Magnetic moments of CaNi2Ga2Al (Cmcm)

The starting structure is that of EuNi2Ga3 (Cmcm), with Eu replaced by Ca, and the Ga on one of its sites replaced by Al.

VASP relaxed the atoms and the lattice in PBE, with PBE PAW potentials (Al, Ca_pv, Ni_pv, Ga_d), a 520 eV cutoff, Gaussian smearing of 0.1 eV and 4×4×5 k-points along the computed cell's own vectors. The spins are collinear and spin–orbit coupling is left out, so no moment has an orbital part. An atom's moment is the part within a sphere round it, so the atoms' moments needn't add up to the cell's.

Computing times, on virtual CPUs of a shared server
Method | k-points | Work | Runs | Total CPU time
PBE (VASP) | 4×4×5 | 1 cell of 12 atoms, relaxed | 5 | 2.8 h
A total includes any relaxation, mostly from another method's geometry, and further runs for band edges, spin states, other properties or references, whose cells and meshes can differ.

The PBE formation energy is against the pure elements, each relaxed by the same method, and has no fitted corrections. In a test on known compounds, such values lay typically 0.05 eV per atom from measured enthalpies, and over 0.18 in one case of ten. It doesn't show whether the crystal is stable against other compounds.

Property | Method and value
Net spin moment of the 12-atom cell | PBE gives 0.00 μB
Formation energy | PBE gives −0.512 eV/atom
Volume | PBE gives 16.58 Å³ per atom

In PBE the state given has no atom with a moment of 0.1 μB or more, and no gap or one of under 0.1 eV. Its spins started with sizes of 1.5 μB on Ni. The crystal was first relaxed from a start with parallel spins, and two other patterns of signs were then tried at that geometry. Both ended with much the same moments as the first. An order that wasn't tried may lie lower. The relaxation kept the symmetry of the atoms and their starting spins. Any distortions of under 0.02 Å were then averaged out.

The crystal is orthorhombic, Cmcm (No. 63), with a = 9.798 Å, b = 7.872 Å, c = 5.159 Å. These and the sites are of the conventional cell, and the computed one has 12 atoms.

Element | Site | Position | Spin moment in PBE (μB)
Al | 4c | 0, 0.0497, 1/4 | 0.00
Ca | 4c | 0, 0.6543, 1/4 | 0.00
Ni | 8e | 0.2070, 0, 0 | 0.00
Ga | 8g | 0.1874, 0.2797, 1/4 | 0.00